Relaxed structures: CuInS2

Biaxial strain was applied to CuInS2 in the (100) plane. Positive strain is tensile. The atoms and the rest of the lattice relaxed, so that the only stress is the imposed one.

CuInS2 (P-4m2), relaxed in TPSSh (VASP):
{"group": "P-4m2", "cell": {"a": 3.954, "c": 5.513}, "sites": [["Cu", "1a", 0, 0, 0], ["In", "1c", 0.5, 0.5, 0.5], ["S", "2g", 0, 0.5, 0.2247]]}

CuInS2 (P-4m2), +1% biaxial strain in the (100) plane, relaxed in r2SCAN (our DFT code):
{"group": "Pmm2", "cell": {"a": 3.901, "b": 3.972, "c": 5.543}, "sites": [["Cu", "1a", 0, 0, 0.0024], ["In", "1d", 0.5, 0.5, 0.5013], ["S", "1b", 0, 0.5, 0.221], ["S", "1c", 0.5, 0, 0.7753]]}

CuInS2 (P-4m2), +1% biaxial strain in the (100) plane, relaxed in PBEsol (our DFT code):
{"group": "Pmm2", "cell": {"a": 3.871, "b": 3.943, "c": 5.505}, "sites": [["Cu", "1a", 0, 0, 0.0024], ["In", "1d", 0.5, 0.5, 0.5013], ["S", "1b", 0, 0.5, 0.2165], ["S", "1c", 0.5, 0, 0.7798]]}

CuInS2 (P-4m2), +1% biaxial strain in the (100) plane, relaxed in BEEF-vdW (VASP):
{"group": "Pmm2", "cell": {"a": 3.967, "b": 4.037, "c": 5.642}, "sites": [["Cu", "1a", 0, 0, 0.002], ["In", "1d", 0.5, 0.5, 0.5012], ["S", "1b", 0, 0.5, 0.2232], ["S", "1c", 0.5, 0, 0.7736]]}

CuInS2 (P-4m2), +1% biaxial strain in the (100) plane, relaxed in HSE06 (our DFT code):
{"group": "Pmm2", "cell": {"a": 3.92, "b": 3.988, "c": 5.58}, "sites": [["Cu", "1a", 0, 0, 0.0023], ["In", "1d", 0.5, 0.5, 0.5012], ["S", "1b", 0, 0.5, 0.2279], ["S", "1c", 0.5, 0, 0.7687]]}

CuInS2 (P-4m2), +1% biaxial strain in the (100) plane, relaxed in TPSSh (VASP):
{"group": "Pmm2", "cell": {"a": 3.923, "b": 3.994, "c": 5.568}, "sites": [["Cu", "1a", 0, 0, 0.0025], ["In", "1d", 0.5, 0.5, 0.5013], ["S", "1b", 0, 0.5, 0.2238], ["S", "1c", 0.5, 0, 0.7725]]}

CuInS2 (P-4m2), +2% biaxial strain in the (100) plane, relaxed in r2SCAN (our DFT code):
{"group": "Pmm2", "cell": {"a": 3.872, "b": 4.011, "c": 5.598}, "sites": [["Cu", "1a", 0, 0, 0.0044], ["In", "1d", 0.5, 0.5, 0.5024], ["S", "1b", 0, 0.5, 0.2203], ["S", "1c", 0.5, 0, 0.7728]]}

CuInS2 (P-4m2), +2% biaxial strain in the (100) plane, relaxed in PBEsol (our DFT code):
{"group": "Pmm2", "cell": {"a": 3.84, "b": 3.982, "c": 5.559}, "sites": [["Cu", "1a", 0, 0, 0.0046], ["In", "1d", 0.5, 0.5, 0.5025], ["S", "1b", 0, 0.5, 0.2155], ["S", "1c", 0.5, 0, 0.7774]]}

CuInS2 (P-4m2), +2% biaxial strain in the (100) plane, relaxed in BEEF-vdW (VASP):
{"group": "Pmm2", "cell": {"a": 3.939, "b": 4.077, "c": 5.698}, "sites": [["Cu", "1a", 0, 0, 0.0039], ["In", "1d", 0.5, 0.5, 0.5023], ["S", "1b", 0, 0.5, 0.2226], ["S", "1c", 0.5, 0, 0.7712]]}

CuInS2 (P-4m2), +2% biaxial strain in the (100) plane, relaxed in HSE06 (our DFT code):
{"group": "Pmm2", "cell": {"a": 3.893, "b": 4.027, "c": 5.635}, "sites": [["Cu", "1a", 0, 0, 0.0042], ["In", "1d", 0.5, 0.5, 0.5022], ["S", "1b", 0, 0.5, 0.2275], ["S", "1c", 0.5, 0, 0.766]]}

CuInS2 (P-4m2), +2% biaxial strain in the (100) plane, relaxed in TPSSh (VASP):
{"group": "Pmm2", "cell": {"a": 3.892, "b": 4.033, "c": 5.623}, "sites": [["Cu", "1a", 0, 0, 0.0052], ["In", "1d", 0.5, 0.5, 0.5023], ["S", "1b", 0, 0.5, 0.2229], ["S", "1c", 0.5, 0, 0.7696]]}

CuInS2 (P-4m2), +3% biaxial strain in the (100) plane, relaxed in r2SCAN (our DFT code):
{"group": "Pmm2", "cell": {"a": 3.845, "b": 4.05, "c": 5.653}, "sites": [["Cu", "1a", 0, 0, 0.0062], ["In", "1d", 0.5, 0.5, 0.5035], ["S", "1b", 0, 0.5, 0.2198], ["S", "1c", 0.5, 0, 0.7705]]}

CuInS2 (P-4m2), +3% biaxial strain in the (100) plane, relaxed in PBEsol (our DFT code):
{"group": "Pmm2", "cell": {"a": 3.811, "b": 4.021, "c": 5.614}, "sites": [["Cu", "1a", 0, 0, 0.0066], ["In", "1d", 0.5, 0.5, 0.5036], ["S", "1b", 0, 0.5, 0.2147], ["S", "1c", 0.5, 0, 0.7751]]}

CuInS2 (P-4m2), +3% biaxial strain in the (100) plane, relaxed in LDA (VASP):
{"group": "Pmm2", "cell": {"a": 3.773, "b": 3.984, "c": 5.569}, "sites": [["Cu", "1a", 0, 0, 0.0068], ["In", "1d", 0.5, 0.5, 0.5036], ["S", "1b", 0, 0.5, 0.2138], ["S", "1c", 0.5, 0, 0.7757]]}

CuInS2 (P-4m2), +3% biaxial strain in the (100) plane, relaxed in BEEF-vdW (VASP):
{"group": "Pmm2", "cell": {"a": 3.913, "b": 4.117, "c": 5.754}, "sites": [["Cu", "1a", 0, 0, 0.0053], ["In", "1d", 0.5, 0.5, 0.5033], ["S", "1b", 0, 0.5, 0.2223], ["S", "1c", 0.5, 0, 0.7691]]}

CuInS2 (P-4m2), +3% biaxial strain in the (100) plane, relaxed in HSE06 (our DFT code):
{"group": "Pmm2", "cell": {"a": 3.868, "b": 4.067, "c": 5.691}, "sites": [["Cu", "1a", 0, 0, 0.0058], ["In", "1d", 0.5, 0.5, 0.5033], ["S", "1b", 0, 0.5, 0.2275], ["S", "1c", 0.5, 0, 0.7635]]}

CuInS2 (P-4m2), +3% biaxial strain in the (100) plane, relaxed in TPSSh (VASP):
{"group": "Pmm2", "cell": {"a": 3.864, "b": 4.073, "c": 5.678}, "sites": [["Cu", "1a", 0, 0, 0.0071], ["In", "1d", 0.5, 0.5, 0.5034], ["S", "1b", 0, 0.5, 0.2225], ["S", "1c", 0.5, 0, 0.7671]]}

CuInS2 (P-4m2), +3% biaxial strain in the (100) plane, other dimensions held, relaxed in r2SCAN (our DFT code):
{"group": "Pmm2", "cell": {"a": 3.932, "b": 4.05, "c": 5.653}, "sites": [["Cu", "1a", 0, 0, 0.0028], ["In", "1d", 0.5, 0.5, 0.5021], ["S", "1b", 0, 0.5, 0.2228], ["S", "1c", 0.5, 0, 0.7723]]}

CuInS2 (P-4m2), +3% biaxial strain in the (100) plane, other dimensions held, relaxed in PBEsol (our DFT code):
{"group": "Pmm2", "cell": {"a": 3.904, "b": 4.021, "c": 5.614}, "sites": [["Cu", "1a", 0, 0, 0.0029], ["In", "1d", 0.5, 0.5, 0.502], ["S", "1b", 0, 0.5, 0.2177], ["S", "1c", 0.5, 0, 0.7774]]}

CuInS2 (P-4m2), +3% biaxial strain in the (100) plane, other dimensions held, relaxed in BEEF-vdW (VASP):
{"group": "Pmm2", "cell": {"a": 3.997, "b": 4.117, "c": 5.754}, "sites": [["Cu", "1a", 0, 0, 0.0023], ["In", "1d", 0.5, 0.5, 0.502], ["S", "1b", 0, 0.5, 0.225], ["S", "1c", 0.5, 0, 0.7707]]}

CuInS2 (P-4m2), +3% biaxial strain in the (100) plane, other dimensions held, relaxed in HSE06 (our DFT code):
{"group": "Pmm2", "cell": {"a": 3.948, "b": 4.067, "c": 5.691}, "sites": [["Cu", "1a", 0, 0, 0.0028], ["In", "1d", 0.5, 0.5, 0.502], ["S", "1b", 0, 0.5, 0.2306], ["S", "1c", 0.5, 0, 0.7646]]}

CuInS2 (P-4m2), +3% biaxial strain in the (100) plane, other dimensions held, relaxed in TPSSh (VASP):
{"group": "Pmm2", "cell": {"a": 3.954, "b": 4.073, "c": 5.678}, "sites": [["Cu", "1a", 0, 0, 0.0033], ["In", "1d", 0.5, 0.5, 0.502], ["S", "1b", 0, 0.5, 0.2259], ["S", "1c", 0.5, 0, 0.7689]]}
